Relaxed structures: Cu

Hydrostatic pressure was applied to Cu. The atoms and the lattice relaxed at each pressure.

Cu (Fm-3m), relaxed in PW91 (VASP):
{"group": "Fm-3m", "cell": {"a": 3.638}, "sites": [["Cu", "4a", 0, 0, 0]]}

Cu (Fm-3m), at 1.5 GPa, relaxed in PW91 (VASP):
{"group": "Fm-3m", "cell": {"a": 3.625}, "sites": [["Cu", "4a", 0, 0, 0]]}

Cu (Fm-3m), at 1.5 GPa, relaxed in r2SCAN (our DFT code):
{"group": "Fm-3m", "cell": {"a": 3.567}, "sites": [["Cu", "4a", 0, 0, 0]]}

Cu (Fm-3m), at 3 GPa, relaxed in PW91 (VASP):
{"group": "Fm-3m", "cell": {"a": 3.613}, "sites": [["Cu", "4a", 0, 0, 0]]}

Cu (Fm-3m), at 3 GPa, relaxed in r2SCAN (our DFT code):
{"group": "Fm-3m", "cell": {"a": 3.556}, "sites": [["Cu", "4a", 0, 0, 0]]}

Cu (Fm-3m), at 4.5 GPa, relaxed in PW91 (VASP):
{"group": "Fm-3m", "cell": {"a": 3.602}, "sites": [["Cu", "4a", 0, 0, 0]]}

Cu (Fm-3m), at 4.5 GPa, relaxed in r2SCAN (our DFT code):
{"group": "Fm-3m", "cell": {"a": 3.547}, "sites": [["Cu", "4a", 0, 0, 0]]}
